Relaxed structures: Ti2CoAl3

The amount of Ru in Ti2CoAl3 was varied, by putting it in place of one Co atom in cells of 36 and 24 atoms. In each cell the atoms and the lattice relaxed.

Ti2CoAl3 (P63/mmc), spin-polarized, relaxed in PBEsol:
{"group": "P6_3/mmc", "cell": {"a": 5.067, "c": 7.815}, "sites": [["Al", "6h", 0.1668, 0.3335, 0.75], ["Co", "2a", 0, 0, 0], ["Ti", "4f", "1/3", "2/3", 0.062]]}

Ti2CoAl3 (P63/mmc), spin-polarized, relaxed in HSE06 (doubtful):
{"group": "P6_3/mmc", "cell": {"a": 5.103, "c": 8.037}, "sites": [["Al", "6h", 0.1684, 0.3367, 0.75], ["Co", "2a", 0, 0, 0], ["Ti", "4f", "1/3", "2/3", 0.0641]]}

Ru substituting for Co in Ti2CoAl3 (P63/mmc), 16.7% Ru, spin-polarized, relaxed in PBEsol:
{"group": "R-3", "cell": {"a": 8.783, "c": 23.614}, "sites": [["Al", "18f", 0.0001, 0.832, 0.9138], ["Al", "18f", 0.001, 0.1669, 0.4166], ["Al", "18f", 0.001, 0.8339, 0.2503], ["Co", "3b", 0, 0, 0.5], ["Co", "6c", 0, 0, 0.1678], ["Co", "6c", 0, 0, 0.3335], ["Ru", "3a", 0, 0, 0], ["Ti", "18f", 0.0002, 0.6692, 0.0205], ["Ti", "18f", 0.0008, 0.6656, 0.1462]]}

Ru substituting for Co in Ti2CoAl3 (P63/mmc), 16.7% Ru, spin-polarized, relaxed in HSE06 (doubtful):
{"group": "R-3", "cell": {"a": 8.859, "c": 24.029}, "sites": [["Al", "18f", 0.0008, 0.169, 0.7499], ["Al", "18f", 0.0009, 0.169, 0.4166], ["Al", "18f", 0.0016, 0.1689, 0.0836], ["Co", "3b", 0, 0, 0.5], ["Co", "6c", 0, 0, 0.167], ["Co", "6c", 0, 0, 0.3334], ["Ru", "3a", 0, 0, 0], ["Ti", "18f", 0.0001, 0.334, 0.979], ["Ti", "18f", 0.0009, 0.6647, 0.1458]]}

Ru substituting for Co in Ti2CoAl3 (P63/mmc), 25% Ru, spin-polarized, relaxed in PBEsol:
{"group": "P-3m1", "cell": {"a": 5.073, "c": 15.791}, "sites": [["Al", "6i", 0.1668, 0.3337, 0.3764], ["Al", "6i", 0.1672, 0.3345, 0.87], ["Co", "1b", 0, 0, 0.5], ["Co", "2c", 0, 0, 0.253], ["Ru", "1a", 0, 0, 0], ["Ti", "2d", "1/3", "2/3", 0.0309], ["Ti", "2d", "1/3", "2/3", 0.2223], ["Ti", "2d", "1/3", "2/3", 0.5307], ["Ti", "2d", "1/3", "2/3", 0.7171]]}

Ru substituting for Co in Ti2CoAl3 (P63/mmc), 25% Ru, spin-polarized, relaxed in HSE06 (doubtful):
{"group": "P-3m1", "cell": {"a": 5.106, "c": 16.117}, "sites": [["Al", "6i", 0.1683, 0.3365, 0.8746], ["Al", "6i", 0.1684, 0.3368, 0.3755], ["Co", "1b", 0, 0, 0.5], ["Co", "2c", 0, 0, 0.2509], ["Ru", "1a", 0, 0, 0], ["Ti", "2d", "1/3", "2/3", 0.0304], ["Ti", "2d", "1/3", "2/3", 0.2196], ["Ti", "2d", "1/3", "2/3", 0.5314], ["Ti", "2d", "1/3", "2/3", 0.7187]]}
